Crystal record: HgPb3S2Se2 (Pmm2)

This crystal was derived from MgPb3S2Se2 (Pmm2; itself made from PbS by substitution) by replacing Mg by Hg.

Method
Structure relaxed by r2SCAN in our DFT code. Relaxed separately: PBEsol (our DFT code) and the machine-learned potential PET-OMAD-S.

Computing times, on virtual CPUs of a shared AMD EPYC server
Method | k-points | One run
r2SCAN (our DFT code) | 10×7×5 | 2.8 min on 1 CPU
PBEsol (our DFT code) | 10×7×5 | 97 s on 1 CPU
SCAN (VASP) | 10×7×5 | not given
HSE06 (our DFT code) | 10×7×5 | 95 s on 12 CPUs
HISS (our DFT code) | 10×7×5 | 89 s on 12 CPUs
PET-OMAD-S | n/a | 1 s on 1 CPU
One run is the wall time to compute the 8-atom cell from scratch, at fixed geometry with those k-points, plus any analysis of its bands, orbitals and charges, which differs between methods.

A machine-learned potential finds that this structure, once disturbed, distorts and gains at least 7 meV per atom. The formation energy's elemental references include the S8 molecule. The density of states is a broadened average over interpolated bands, and can be 20% or more from the value at the Fermi level itself.

Properties
Property | r2SCAN | PBEsol | PET-OMAD-S
Formation energy (eV/atom) | −0.513 | −0.410 | −0.408
Volume per atom (Å³) | 26.69 | 25.63 | 25.63
Bulk modulus (GPa) | n/a | n/a | 55
Density of states at E_F (states/eV per atom) | 0.06 | 0.10 | n/a
Highest phonon at Γ (cm⁻¹) | 196 | 196 | 190

It has no band gap in r2SCAN. VdW-DF2 in the program VASP disagrees on the volume per atom, giving 30.25 Å³.

Stability
At 0 K, r2SCAN finds it unstable, with imaginary vibration at the zone centre (down to 28i cm⁻¹), though PBEsol finds no imaginary vibration at the zone centre.

Structure
The crystal is orthorhombic (Pmm2). Its primitive cell in JSON:
{"lattice_angstrom": [[4.2289, 0.0, 0.0], [0.0, 5.9894, 0.0], [0.0, 0.0, 8.4294]], "species": ["Hg", "S", "S", "Se", "Se", "Pb", "Pb", "Pb"], "fractional": [[0.5, 0.5, 0.2524], [0.0, 0.5, 0.0053], [0.5, 0.0, 0.7492], [0.0, 0.5, 0.4786], [0.5, 0.0, 0.2468], [0.0, 0.0, 0.9978], [0.5, 0.5, 0.765], [0.0, 0.0, 0.5047]]}